Relaxed structures: Hf2S

Biaxial strain was applied to Hf2S in the (11-20) plane. Positive strain is tensile. The atoms and the rest of the lattice relaxed, so that the only stress is the imposed one.

Hf2S (P63/mmc), -0.5% biaxial strain in the (11-20) plane, relaxed in PBE (GPAW):
{"group": "Cmcm", "cell": {"a": 3.403, "b": 5.837, "c": 11.75}, "sites": [["Hf", "8f", 0, 0.3323, 0.6007], ["S", "4c", 0, 0.0021, 0.25]]}

Hf2S (P63/mmc), +0.5% biaxial strain in the (11-20) plane, relaxed in PBE (GPAW):
{"group": "Cmcm", "cell": {"a": 3.373, "b": 5.896, "c": 11.868}, "sites": [["Hf", "8f", 0, 0.3343, 0.1005], ["S", "4c", 0, 0.0019, 0.25]]}

Hf2S (P63/mmc), +1% biaxial strain in the (11-20) plane, relaxed in PBE (GPAW):
{"group": "Cmcm", "cell": {"a": 3.359, "b": 5.925, "c": 11.927}, "sites": [["Hf", "8f", 0, 0.3352, 0.1004], ["S", "4c", 0, 0.0036, 0.25]]}

Hf2S (P63/mmc), +1% biaxial strain in the (11-20) plane, other dimensions held, relaxed in PBE (GPAW):
{"group": "Cmcm", "cell": {"a": 3.387, "b": 5.925, "c": 11.927}, "sites": [["Hf", "8f", 0, 0.3343, 0.1004], ["S", "4c", 0, 0.0019, 0.25]]}
